Computed properties of RbAu4Tl6 (P-6m2)

RbAu4Tl6 was modelled from RbAu4In6 (P-6m2) by replacing In by Tl.

Method
r2SCAN: meta-GGA DFT (VASP), gave the structure
PBEsol: plane-wave DFT (VASP), relaxed for itself
PET-OMat-S: machine-learned potential, relaxed for itself

Computing times, on virtual CPUs of a shared Intel Xeon server
Method | k-points | One run
r2SCAN (VASP) | 5×5×7 | 2.7 min on 4 CPUs
PBEsol (VASP) | 5×5×7 | 4.3 min on 1 CPU
r2SCAN+D4 (VASP) | 5×5×7 | 7.9 min on 2 CPUs
PET-OMat-S | n/a | under 1 s on 1 CPU
One run is the wall time to compute the 11-atom cell from scratch, at fixed geometry with those k-points, plus any analysis of its bands, orbitals and charges, which differs between methods.

The density of states is a broadened average over interpolated bands, and can be 20% or more from the value at the Fermi level itself.

Properties
Formation energy (eV/atom): r2SCAN gives −0.138, PBEsol gives −0.098, PET-OMat-S gives −0.123
Volume per atom (Å³): r2SCAN gives 26.69, PBEsol gives 25.46, PET-OMat-S gives 27.94
Bulk modulus (GPa): PET-OMat-S gives 34
Density of states within 0.4 eV of E_F (states/eV per atom): r2SCAN gives 0.36, PBEsol gives 0.36

It has no band gap in r2SCAN. With 6×6×9 k-points in place of 5×5×7, r2SCAN gives a density of states within 0.4 eV of E_F of 0.33 states/eV per atom.

Stability
At 0 K, PET-OMat-S finds no imaginary vibration in a supercell of 22 atoms.

Structure
data_RbAu4Tl6
_symmetry_space_group_name_H-M 'P-6m2'
_symmetry_Int_Tables_number 187
_cell_length_a 8.379
_cell_length_b 8.379
_cell_length_c 4.829
_cell_angle_alpha 90
_cell_angle_beta 90
_cell_angle_gamma 120
loop_
_atom_site_label
_atom_site_fract_x
_atom_site_fract_y
_atom_site_fract_z
Rb1 0.6667 0.3333 0
Tl1 0.2002 0.4005 0
Tl2 0.2773 0.1386 0.5
Au1 0.0928 0.5464 0.5
Au2 0 0 0